Relaxed structures: K2MgZrSe3S

The Se and S atoms of K2MgZrSe3S were arranged in different patterns on the sites that they share. All patterns used one cell of 16 atoms with 8 of these sites, and the atoms and the lattice relaxed.

K2MgZrSe3S (Pm), relaxed in HSE06 (VASP):
{"group": "Pm", "cell": {"a": 6.903, "b": 3.935, "c": 7.845, "beta": 107.14}, "sites": [["K", "1a", 0.9937, 0, 0.9923], ["K", "1b", 0.505, 0.5, 0.0001], ["Mg", "1b", 0.9994, 0.5, 0.5039], ["S", "1b", 0.7152, 0.5, 0.6897], ["Se", "1a", 0.2387, 0, 0.6965], ["Se", "1a", 0.7656, 0, 0.3101], ["Se", "1b", 0.2754, 0.5, 0.3016], ["Zr", "1a", 0.507, 0, 0.5057]]}

K2MgZrSe3S (C2/m), C2/m order with 50% unlike pairs, relaxed in PBEsol (VASP):
{"group": "C2/m", "cell": {"a": 13.619, "b": 7.872, "c": 8.689, "beta": 121.21}, "sites": [["K", "2a", 0, 0, 0], ["K", "2b", 0, 0.5, 0], ["K", "4e", 0.25, 0.25, 0], ["Mg", "4f", 0.25, 0.25, 0.5], ["S", "4i", 0.2196, 0.5, 0.6813], ["Se", "4i", 0.2295, 0, 0.6961], ["Se", "8j", 0.0129, 0.2488, 0.297], ["Zr", "2c", 0, 0, 0.5], ["Zr", "2d", 0, 0.5, 0.5]]}

K2MgZrSe3S (C2/m), C2/m order with 50% unlike pairs, relaxed in r2SCAN (VASP):
{"group": "C2/m", "cell": {"a": 13.718, "b": 7.957, "c": 8.756, "beta": 121.24}, "sites": [["K", "2a", 0, 0, 0], ["K", "2b", 0, 0.5, 0], ["K", "4e", 0.25, 0.25, 0], ["Mg", "4f", 0.25, 0.25, 0.5], ["S", "4i", 0.2195, 0.5, 0.6811], ["Se", "4i", 0.2292, 0, 0.6949], ["Se", "8j", 0.0137, 0.2487, 0.2982], ["Zr", "2c", 0, 0, 0.5], ["Zr", "2d", 0, 0.5, 0.5]]}

K2MgZrSe3S (C2/m), C2/m order with 44% unlike pairs, relaxed in HSE06 (VASP):
{"group": "C2/m", "cell": {"a": 13.702, "b": 7.936, "c": 8.773, "beta": 121.21}, "sites": [["K", "4g", 0, 0.2443, 0], ["K", "4i", 0.2459, 0, 0.9942], ["Mg", "4h", 0, 0.2445, 0.5], ["S", "4i", 0.0294, 0, 0.3199], ["Se", "4i", 0.0231, 0.5, 0.3068], ["Se", "8j", 0.2365, 0.2516, 0.7008], ["Zr", "4i", 0.2459, 0, 0.4991]]}

K2MgZrSe3S (C2/m), C2/m order with 44% unlike pairs, relaxed in PBEsol (VASP):
{"group": "C2/m", "cell": {"a": 13.619, "b": 7.866, "c": 8.689, "beta": 121.31}, "sites": [["K", "4g", 0, 0.2438, 0], ["K", "4i", 0.245, 0, 0.9934], ["Mg", "4h", 0, 0.2431, 0.5], ["S", "4i", 0.0281, 0, 0.3171], ["Se", "4i", 0.0217, 0.5, 0.3047], ["Se", "8j", 0.2372, 0.2518, 0.7029], ["Zr", "4i", 0.2463, 0, 0.4997]]}

K2MgZrSe3S (C2/m), C2/m order with 44% unlike pairs, relaxed in r2SCAN (VASP):
{"group": "C2/m", "cell": {"a": 13.717, "b": 7.95, "c": 8.756, "beta": 121.33}, "sites": [["K", "4h", 0, 0.2568, 0.5], ["K", "4i", 0.245, 0.5, 0.4936], ["Mg", "4g", 0, 0.2565, 0], ["S", "4i", 0.0285, 0.5, 0.8185], ["Se", "4i", 0.0219, 0, 0.8049], ["Se", "8j", 0.2364, 0.2485, 0.2018], ["Zr", "4i", 0.2467, 0.5, 0.9996]]}

K2MgZrSe3S (P1), relaxed in PBEsol (VASP):
16
Lattice="0.002 -7.8367 -0.0025 6.8339 3.9166 0.0046 -2.2978 -3.9154 7.4189" pbc="T T T"
K 3.425 -1.987 0.007
K -0.002 -0.034 0.027
Se 1.196 -5.874 2.15
Se 4.538 0.013 2.199
S 4.489 -3.925 2.294
S 1.25 -1.96 2.257
Zr 2.317 -3.892 3.635
Mg 5.679 -1.986 3.634
Zr 2.264 -0.033 3.633
Mg 5.7 1.986 3.653
Se 0.042 -7.829 5.102
Se 0.054 -3.922 5.096
Se 3.365 -5.888 5.16
Se 3.388 -1.947 5.173
K -2.259 -7.804 7.391
K 1.149 -1.93 7.386

K2MgZrSe3S (P1), relaxed in r2SCAN (VASP):
16
Lattice="0.0026 -7.9179 -0.0025 6.8845 3.9567 0.005 -2.3142 -3.9558 7.4733" pbc="T T T"
K 3.449 -2.009 0.005
K -0.003 -0.036 0.025
Se 1.201 -5.936 2.171
Se 4.572 0.011 2.222
S 4.523 -3.963 2.319
S 1.255 -1.979 2.277
Zr 2.333 -3.934 3.663
Mg 5.724 -2.004 3.665
Zr 2.283 -0.033 3.661
Mg 5.739 2.003 3.686
Se 0.041 -7.913 5.128
Se 0.056 -3.96 5.129
Se 3.396 -5.948 5.191
Se 3.418 -1.968 5.201
K -2.274 -7.883 7.445
K 1.16 -1.948 7.441
